Relaxed structures: PdAg15

One point defect at a time was put into PdAg15: Ag vacancy (site 1 of 5); Pd interstitial; Ag interstitial. The perfect cell has 32 atoms. Its lattice was held, and the atoms relaxed.

PdAg15 (P-6m2), relaxed in r2SCAN (VASP):
{"group": "P-6m2", "cell": {"a": 5.788, "c": 9.487}, "sites": [["Ag", "1b", 0, 0, 0.5], ["Ag", "2i", "2/3", "1/3", 0.2508], ["Ag", "3j", 0.5003, 0.0006, 0], ["Ag", "3k", 0.0009, 0.5005, 0.5], ["Ag", "6n", 0.1658, 0.3316, 0.2484], ["Pd", "1a", 0, 0, 0]]}

PdAg15 (P-6m2), relaxed in PBEsol (VASP):
{"group": "P-6m2", "cell": {"a": 5.714, "c": 9.359}, "sites": [["Ag", "1b", 0, 0, 0.5], ["Ag", "2h", "1/3", "2/3", 0.2507], ["Ag", "3j", 0.0004, 0.5002, 0], ["Ag", "3k", 0.5004, 0.0008, 0.5], ["Ag", "6n", 0.3317, 0.1659, 0.2486], ["Pd", "1a", 0, 0, 0]]}

A neutral Ag vacancy (site 1 of 5) in PdAg15 (P-6m2), 32-atom cell, relaxed in r2SCAN (VASP):
{"group": "P-6m2", "cell": {"a": 5.788, "c": 18.974}, "sites": [["Ag", "1b", 0, 0, 0.5], ["Ag", "2h", "1/3", "2/3", 0.1236], ["Ag", "2h", "1/3", "2/3", 0.3751], ["Ag", "3j", 0.5005, 0.001, 0], ["Ag", "3k", 0.5006, 0.0012, 0.5], ["Ag", "6n", 0.0008, 0.5004, 0.2493], ["Ag", "6n", 0.3304, 0.1652, 0.1238], ["Ag", "6n", 0.3312, 0.1656, 0.3735], ["Pd", "2g", 0, 0, 0.2478]]}

A neutral Ag vacancy (site 1 of 5) in PdAg15 (P-6m2), 32-atom cell, relaxed in PBEsol (VASP):
{"group": "P-6m2", "cell": {"a": 5.714, "c": 18.718}, "sites": [["Ag", "1b", 0, 0, 0.5], ["Ag", "2h", "1/3", "2/3", 0.1238], ["Ag", "2h", "1/3", "2/3", 0.375], ["Ag", "3j", 0.5005, 0.0009, 0], ["Ag", "3k", 0.5005, 0.001, 0.5], ["Ag", "6n", 0.0007, 0.5003, 0.2493], ["Ag", "6n", 0.3306, 0.1653, 0.1238], ["Ag", "6n", 0.3313, 0.1656, 0.3737], ["Pd", "2g", 0, 0, 0.248]]}

A neutral Pd interstitial in PdAg15 (P-6m2), 32-atom cell, relaxed in r2SCAN (VASP):
{"group": "P3m1", "cell": {"a": 5.788, "c": 18.974}, "sites": [["Ag", "1a", 0, 0, 0.2316], ["Ag", "1a", 0, 0, 0.7471], ["Ag", "1b", "1/3", "2/3", 0.1426], ["Ag", "1b", "1/3", "2/3", 0.3979], ["Ag", "1b", "1/3", "2/3", 0.6283], ["Ag", "1b", "1/3", "2/3", 0.8653], ["Ag", "3d", 0.0069, 0.5035, 0.9852], ["Ag", "3d", 0.0243, 0.5122, 0.2789], ["Ag", "3d", 0.308, 0.154, 0.0957], ["Ag", "3d", 0.3255, 0.1627, 0.3902], ["Ag", "3d", 0.3306, 0.1653, 0.6281], ["Ag", "3d", 0.3363, 0.1681, 0.8649], ["Ag", "3d", 0.5001, 0.0001, 0.7465], ["Ag", "3d", 0.502, 0.0041, 0.5105], ["Pd", "1a", 0, 0, 0.5093], ["Pd", "1a", 0, 0, 0.9775], ["Pd", "1c", "2/3", "1/3", 0.1873]]}

A neutral Pd interstitial in PdAg15 (P-6m2), 32-atom cell, relaxed in PBEsol (VASP):
{"group": "P3m1", "cell": {"a": 5.714, "c": 18.718}, "sites": [["Ag", "1a", 0, 0, 0.2325], ["Ag", "1a", 0, 0, 0.7471], ["Ag", "1b", "1/3", "2/3", 0.1416], ["Ag", "1b", "1/3", "2/3", 0.3978], ["Ag", "1b", "1/3", "2/3", 0.6281], ["Ag", "1b", "1/3", "2/3", 0.8654], ["Ag", "3d", 0.0001, 0.5, 0.7465], ["Ag", "3d", 0.0068, 0.5034, 0.9854], ["Ag", "3d", 0.0245, 0.5122, 0.2788], ["Ag", "3d", 0.3079, 0.154, 0.0959], ["Ag", "3d", 0.3256, 0.1628, 0.3899], ["Ag", "3d", 0.3308, 0.1654, 0.6281], ["Ag", "3d", 0.3364, 0.1682, 0.865], ["Ag", "3d", 0.5021, 0.0043, 0.5104], ["Pd", "1a", 0, 0, 0.5093], ["Pd", "1a", 0, 0, 0.9776], ["Pd", "1c", "2/3", "1/3", 0.1873]]}

A neutral Ag interstitial in PdAg15 (P-6m2), 32-atom cell, relaxed in r2SCAN (VASP):
{"group": "P3m1", "cell": {"a": 5.788, "c": 18.974}, "sites": [["Ag", "1a", 0, 0, 0.2334], ["Ag", "1a", 0, 0, 0.747], ["Ag", "1b", "1/3", "2/3", 0.1424], ["Ag", "1b", "1/3", "2/3", 0.3984], ["Ag", "1b", "1/3", "2/3", 0.6282], ["Ag", "1b", "1/3", "2/3", 0.8649], ["Ag", "1c", "2/3", "1/3", 0.1872], ["Ag", "3d", 0.0073, 0.5036, 0.9848], ["Ag", "3d", 0.025, 0.5125, 0.2794], ["Ag", "3d", 0.3075, 0.1538, 0.0952], ["Ag", "3d", 0.325, 0.1625, 0.3903], ["Ag", "3d", 0.3306, 0.1653, 0.628], ["Ag", "3d", 0.3364, 0.1682, 0.8648], ["Ag", "3d", 0.5001, 0.0002, 0.7463], ["Ag", "3d", 0.5022, 0.0043, 0.5106], ["Pd", "1a", 0, 0, 0.5095], ["Pd", "1a", 0, 0, 0.9772]]}

A neutral Ag interstitial in PdAg15 (P-6m2), 32-atom cell, relaxed in PBEsol (VASP):
{"group": "P3m1", "cell": {"a": 5.714, "c": 18.718}, "sites": [["Ag", "1a", 0, 0, 0.2342], ["Ag", "1a", 0, 0, 0.747], ["Ag", "1b", "1/3", "2/3", 0.1414], ["Ag", "1b", "1/3", "2/3", 0.3982], ["Ag", "1b", "1/3", "2/3", 0.6281], ["Ag", "1b", "1/3", "2/3", 0.8651], ["Ag", "1c", "2/3", "1/3", 0.1873], ["Ag", "3d", 0.007, 0.5035, 0.9851], ["Ag", "3d", 0.0251, 0.5126, 0.2792], ["Ag", "3d", 0.3075, 0.1537, 0.0956], ["Ag", "3d", 0.3251, 0.1626, 0.39], ["Ag", "3d", 0.3308, 0.1654, 0.6281], ["Ag", "3d", 0.3365, 0.1682, 0.8648], ["Ag", "3d", 0.5, 0, 0.7464], ["Ag", "3d", 0.5023, 0.0045, 0.5104], ["Pd", "1a", 0, 0, 0.5094], ["Pd", "1a", 0, 0, 0.9774]]}
